Relaxed structures: Ag2Al

In Ag2Al, a fraction x of the Al atoms was replaced by Ga. Every composition used one cell of 12 atoms with 4 of these sites, and the atoms and the lattice relaxed.

Ag2Al (P2/m), relaxed in PBEsol (VASP) (doubtful: the k-mesh, or the interpolation on it, may be too coarse):
{"group": "P2/m", "cell": {"a": 4.173, "b": 3.714, "c": 6.566, "beta": 108.41}, "sites": [["Ag", "1a", 0, 0, 0], ["Ag", "1e", 0.5, 0.5, 0], ["Ag", "2m", 0.327, 0, 0.6551], ["Al", "2n", 0.1643, 0.5, 0.3271]]}

Ag2Al (P2/m), relaxed in r2SCAN (VASP) (doubtful: the k-mesh, or the interpolation on it, may be too coarse):
{"group": "P2/m", "cell": {"a": 4.211, "b": 3.73, "c": 6.624, "beta": 108.42}, "sites": [["Ag", "1a", 0, 0, 0], ["Ag", "1e", 0.5, 0.5, 0], ["Ag", "2m", 0.3271, 0, 0.6552], ["Al", "2n", 0.166, 0.5, 0.3304]]}

Ag2Al (P2/m), relaxed in MS0 (VASP) (doubtful: it relaxed to a cell whose proportions differ from the given one's by over 8%):
{"group": "P2/m", "cell": {"a": 4.312, "b": 3.47, "c": 6.806, "beta": 108.13}, "sites": [["Ag", "1a", 0, 0, 0], ["Ag", "1e", 0.5, 0.5, 0], ["Ag", "2m", 0.323, 0, 0.649], ["Al", "2n", 0.1634, 0.5, 0.3229]]}

Ag8Al3Ga (Cm), relaxed in r2SCAN (VASP):
{"group": "Cm", "cell": {"a": 8.237, "b": 7.887, "c": 6.456, "beta": 108.64}, "sites": [["Ag", "2a", 0.0004, 0, 0.9946], ["Ag", "2a", 0.4992, 0, 0.0035], ["Ag", "4b", 0.0853, 0.248, 0.3421], ["Ag", "4b", 0.2497, 0.2504, 0.9984], ["Ag", "4b", 0.4149, 0.2448, 0.6596], ["Al", "2a", 0.1663, 0, 0.6684], ["Al", "2a", 0.1683, 0.5, 0.6671], ["Al", "2a", 0.3327, 0, 0.3302], ["Ga", "2a", 0.3332, 0.5, 0.3357]]}

Ag4AlGa (Pm), relaxed in PBEsol (VASP):
{"group": "Pm", "cell": {"a": 4.085, "b": 3.921, "c": 6.407, "beta": 108.54}, "sites": [["Ag", "1a", 0.0013, 0, 0.0028], ["Ag", "1a", 0.3292, 0, 0.6581], ["Ag", "1a", 0.6697, 0, 0.3389], ["Ag", "1b", 0.5007, 0.5, 0.0014], ["Al", "1b", 0.1644, 0.5, 0.3297], ["Ga", "1b", 0.8347, 0.5, 0.6692]]}

Ag4AlGa (Pm), relaxed in r2SCAN (VASP):
{"group": "Pm", "cell": {"a": 4.106, "b": 3.979, "c": 6.452, "beta": 108.54}, "sites": [["Ag", "1a", 0.0018, 0, 0.0033], ["Ag", "1a", 0.3289, 0, 0.6584], ["Ag", "1a", 0.6688, 0, 0.3379], ["Ag", "1b", 0.501, 0.5, 0.002], ["Al", "1b", 0.1671, 0.5, 0.3332], ["Ga", "1b", 0.8323, 0.5, 0.6652]]}

Ag8AlGa3 (Cm), relaxed in r2SCAN (VASP):
{"group": "Cm", "cell": {"a": 8.21, "b": 8.04, "c": 6.443, "beta": 108.65}, "sites": [["Ag", "2a", 0.4996, 0, 0.9952], ["Ag", "2a", 0.4998, 0.5, 0.0027], ["Ag", "4b", 0.0848, 0.2533, 0.3393], ["Ag", "4b", 0.2496, 0.2515, 0.9984], ["Ag", "4b", 0.4155, 0.2514, 0.6626], ["Al", "2a", 0.1661, 0.5, 0.6664], ["Ga", "2a", 0.1672, 0, 0.6651], ["Ga", "2a", 0.3336, 0.5, 0.3368], ["Ga", "2a", 0.334, 0, 0.3335]]}

Ag2Ga (P2/m), relaxed in PBEsol (VASP):
{"group": "P2/m", "cell": {"a": 4.088, "b": 3.965, "c": 6.396, "beta": 108.5}, "sites": [["Ag", "1a", 0, 0, 0], ["Ag", "1e", 0.5, 0.5, 0], ["Ag", "2m", 0.3308, 0, 0.6617], ["Ga", "2n", 0.1649, 0.5, 0.331]]}

Ag2Ga (P2/m), relaxed in r2SCAN (VASP):
{"group": "P2/m", "cell": {"a": 4.112, "b": 4.029, "c": 6.456, "beta": 108.56}, "sites": [["Ag", "1a", 0, 0, 0], ["Ag", "1e", 0.5, 0.5, 0], ["Ag", "2m", 0.3314, 0, 0.6627], ["Ga", "2n", 0.168, 0.5, 0.335]]}

Ag2Ga (P2/m), relaxed in MS0 (VASP):
{"group": "P2/m", "cell": {"a": 4.107, "b": 3.947, "c": 6.378, "beta": 108.02}, "sites": [["Ag", "1a", 0, 0, 0], ["Ag", "1e", 0.5, 0.5, 0], ["Ag", "2m", 0.329, 0, 0.6607], ["Ga", "2n", 0.1665, 0.5, 0.3331]]}
